Relaxed structures: Ce2Cu2O2TeS

In Ce2Cu2O2TeS, every Cu atom was replaced by Li, Ag or Au. Each began in the structure of Ce2Cu2O2TeS, and the atoms and the lattice relaxed within its symmetry.

Ce2Cu2O2TeS (Imma), spin-polarized, relaxed in SOGGA (VASP):
{"group": "Imma", "cell": {"a": 5.54, "b": 5.655, "c": 17.144}, "sites": [["Ce", "4e", 0, 0.25, 0.0711], ["Ce", "4e", 0, 0.25, 0.5706], ["Cu", "8g", 0.25, 0.0349, 0.25], ["O", "8f", 0.2492, 0, 0.5], ["S", "4e", 0, 0.25, 0.3386], ["Te", "4e", 0, 0.25, 0.8358]]}

Ce2Cu2O2TeS (Imma), spin-polarized, relaxed in r2SCAN (VASP):
{"group": "Imma", "cell": {"a": 5.68, "b": 5.781, "c": 17.738}, "sites": [["Ce", "4e", 0, 0.25, 0.4323], ["Ce", "4e", 0, 0.25, 0.932], ["Cu", "8g", 0.25, 0.0369, 0.25], ["O", "8f", 0.2491, 0, 0], ["S", "4e", 0, 0.25, 0.1651], ["Te", "4e", 0, 0.25, 0.6666]]}

Ce2Li2O2TeS (Imma), spin-polarized, relaxed in SOGGA (VASP):
{"group": "Imma", "cell": {"a": 5.618, "b": 5.647, "c": 17.91}, "sites": [["Ce", "4e", 0, 0.25, 0.0664], ["Ce", "4e", 0, 0.25, 0.567], ["Li", "8g", 0.25, 0.0286, 0.25], ["O", "8f", 0.2486, 0, 0.5], ["S", "4e", 0, 0.25, 0.3385], ["Te", "4e", 0, 0.25, 0.8396]]}

Ce2Li2O2TeS (Imma), spin-polarized, relaxed in r2SCAN (VASP):
{"group": "Imma", "cell": {"a": 5.761, "b": 5.787, "c": 18.348}, "sites": [["Ce", "4e", 0, 0.25, 0.064], ["Ce", "4e", 0, 0.25, 0.5652], ["Li", "8g", 0.25, 0.0276, 0.25], ["O", "8f", 0.2485, 0, 0.5], ["S", "4e", 0, 0.25, 0.3334], ["Te", "4e", 0, 0.25, 0.8379]]}

Ce2Ag2O2TeS (Imma), spin-polarized, unstable to distortion according to a learned potential, relaxed in SOGGA (VASP):
{"group": "Imma", "cell": {"a": 5.635, "b": 5.674, "c": 18.49}, "sites": [["Ag", "8g", 0.25, 0.0121, 0.75], ["Ce", "4e", 0, 0.25, 0.0636], ["Ce", "4e", 0, 0.25, 0.5658], ["O", "8f", 0.2489, 0, 0.5], ["S", "4e", 0, 0.25, 0.8564], ["Te", "4e", 0, 0.25, 0.351]]}

Ce2Ag2O2TeS (Imma), spin-polarized, unstable to distortion according to a learned potential, relaxed in r2SCAN (VASP):
{"group": "Imma", "cell": {"a": 5.787, "b": 5.822, "c": 19.088}, "sites": [["Ag", "8g", 0.25, 0.013, 0.75], ["Ce", "4e", 0, 0.25, 0.0616], ["Ce", "4e", 0, 0.25, 0.5624], ["O", "8f", 0.2497, 0, 0.5], ["S", "4e", 0, 0.25, 0.8513], ["Te", "4e", 0, 0.25, 0.3488]]}

Ce2Au2O2TeS (Imma), spin-polarized, unstable to distortion according to a learned potential, relaxed in SOGGA (VASP):
{"group": "Imma", "cell": {"a": 5.487, "b": 5.54, "c": 19.658}, "sites": [["Au", "8g", 0.25, 0.0106, 0.25], ["Ce", "4e", 0, 0.25, 0.0661], ["Ce", "4e", 0, 0.25, 0.5589], ["O", "8f", 0.2395, 0, 0], ["S", "4e", 0, 0.25, 0.3809], ["Te", "4e", 0, 0.25, 0.8515]]}

Ce2Au2O2TeS (Imma), spin-polarized, unstable to distortion according to a learned potential, relaxed in r2SCAN (VASP):
{"group": "Imma", "cell": {"a": 5.556, "b": 5.602, "c": 20.711}, "sites": [["Au", "8g", 0.25, 0.0098, 0.75], ["Ce", "4e", 0, 0.25, 0.4428], ["Ce", "4e", 0, 0.25, 0.9372], ["O", "8f", 0.2401, 0, 0], ["S", "4e", 0, 0.25, 0.6174], ["Te", "4e", 0, 0.25, 0.1504]]}
